Relaxed structures: Cu

Films of Cu with (0001) faces were cut to different thicknesses. Each has the bulk's composition, and bare surfaces. The in-plane lattice was held at the bulk's, and all atoms relaxed.

The (0001) surface of Cu (P63/mmc), 4.1 Å film, relaxed in r2SCAN (VASP):
2
Lattice="2.5336 0 0 -1.2668 2.1942 0 0 0 15.0602" pbc="T T F"
Cu 1.267 0.731 6.505
Cu 0 1.463 8.555

The (0001) surface of Cu (P63/mmc), 10.3 Å film, relaxed in r2SCAN (VASP):
5
Lattice="2.5336 0 0 -1.2668 2.1942 0 0 0 21.2406" pbc="T T F"
Cu 1.267 0.731 6.505
Cu 0 1.463 8.56
Cu 1.267 0.731 10.62
Cu 0 1.463 12.681
Cu 1.267 0.731 14.735

The (0001) surface of Cu (P63/mmc), 16.5 Å film, relaxed in r2SCAN (VASP):
8
Lattice="2.5336 0 0 -1.2668 2.1942 0 0 0 27.4211" pbc="T T F"
Cu 1.267 0.731 6.5
Cu 0 1.463 8.55
Cu 1.267 0.731 10.615
Cu 0 1.463 12.673
Cu 1.267 0.731 14.748
Cu 0 1.463 16.807
Cu 1.267 0.731 18.871
Cu 0 1.463 20.921

The (0001) surface of Cu (P63/mmc), 16.5 Å film, relaxed in PBEsol (VASP):
8
Lattice="2.5242 0 0 -1.2621 2.186 0 0 0 27.4211" pbc="T T F"
Cu 1.262 0.729 6.513
Cu 0 1.457 8.56
Cu 1.262 0.729 10.618
Cu 0 1.457 12.677
Cu 1.262 0.729 14.744
Cu 0 1.457 16.804
Cu 1.262 0.729 18.861
Cu 0 1.457 20.908

The (0001) surface of Cu (P63/mmc), 22.7 Å film, relaxed in r2SCAN (VASP):
11
Lattice="2.5336 0 0 -1.2668 2.1942 0 0 0 33.6015" pbc="T T F"
Cu 1.267 0.731 6.47
Cu 0 1.463 8.521
Cu 1.267 0.731 10.584
Cu 0 1.463 12.654
Cu 1.267 0.731 14.729
Cu 0 1.463 16.801
Cu 1.267 0.731 18.872
Cu 0 1.463 20.948
Cu 1.267 0.731 23.018
Cu 0 1.463 25.08
Cu 1.267 0.731 27.132

The (0001) surface of Cu (P63/mmc), 22.7 Å film, relaxed in PBEsol (VASP):
11
Lattice="2.5242 0 0 -1.2621 2.186 0 0 0 33.6015" pbc="T T F"
Cu 1.262 0.729 6.512
Cu 0 1.457 8.559
Cu 1.262 0.729 10.617
Cu 0 1.457 12.677
Cu 1.262 0.729 14.74
Cu 0 1.457 16.801
Cu 1.262 0.729 18.861
Cu 0 1.457 20.924
Cu 1.262 0.729 22.985
Cu 0 1.457 25.042
Cu 1.262 0.729 27.089
